Crystal record: KRbNa2S2 (P4mm)

This crystal was built from CsRbNa2S2 (P4mm) by replacing Cs by K.

How was it computed?
Structure relaxed by HSE06 in the program VASP. Relaxed separately: r2SCAN (VASP), the machine-learned potential PET-OMAD-S+D3(BJ) and MS2 (GPAW).

Computing times, on virtual CPUs of a shared Intel Xeon server
Method | k-points | One run
HSE06 (VASP) | 5×5×3 | not given
r2SCAN (VASP) | 5×5×3 | not given
MS2 (GPAW) | 5×5×3 | 52 s on 2 CPUs
HSE06+BSE (VASP) | 6×6×3 | not given
PET-OMAD-S+D3(BJ) | n/a | under 1 s on 1 CPU
One run is the wall time to compute the 6-atom cell from scratch, at fixed geometry with those k-points, plus any analysis of its bands, orbitals and charges, which differs between methods. The time of a method with +BSE in its name includes its semilocal bands and screening, but not the run whose gap it borrows.

The formation energy's elemental references include the S8 molecule.

What does the calculation predict?
Property | HSE06 | r2SCAN | PET-OMAD-S+D3(BJ) | MS2
Band gap (eV) | 3.39 | 3.02 | n/a | 3.01
Formation energy (eV/atom) | −1.146 | −1.289 | −1.231 | −1.196
Volume per atom (Å³) | 27.09 | 26.84 | 24.73 | 26.66
Bulk modulus (GPa) | n/a | n/a | 28 | n/a
Harmonic-mean electron mass (m_e) | n/a | 0.312 | n/a | 0.315
Shear modulus (GPa) | n/a | n/a | 15 | n/a

In HSE06 the gap is indirect; the conduction edge is mainly S s and Na s. SOGGA11 in the program VASP disagrees on the volume per atom, giving 31.35 Å³. The hybrid M06-SX in the program VASP has no result, as it failed a test of convergence. Excitons were added by the Bethe-Salpeter equation (HSE06+BSE, in VASP), on r2SCAN bands moved rigidly to the gap of HSE06. The equation's k-mesh and limited bands can put its refractive index 5% off, or 10% near the absorption edge. HSE06's gap is often 1 to 3 eV too narrow in a wide-gap crystal, and about 1 eV in a thin film, which puts the excitons too low by as much, and an index up to 15% too high. In HSE06+BSE, the mean refractive index at 589 nm is 2.23.

What is known of its stability?
At 0 K, PBEsol in the program Quantum ESPRESSO finds no imaginary vibration at the zone centre.

Where are the atoms?
The crystal is tetragonal (P4mm). Its primitive cell in extended XYZ format, in Å:
6
Lattice="4.651 0 0 0 4.651 0 0 0 7.5142" pbc="T T T"
Na 2.325 0 4.853
Na 0 2.325 4.853
S 0 0 3.264
S 2.325 2.325 6.433
Rb 2.325 2.325 2.202
K 0 0 7.495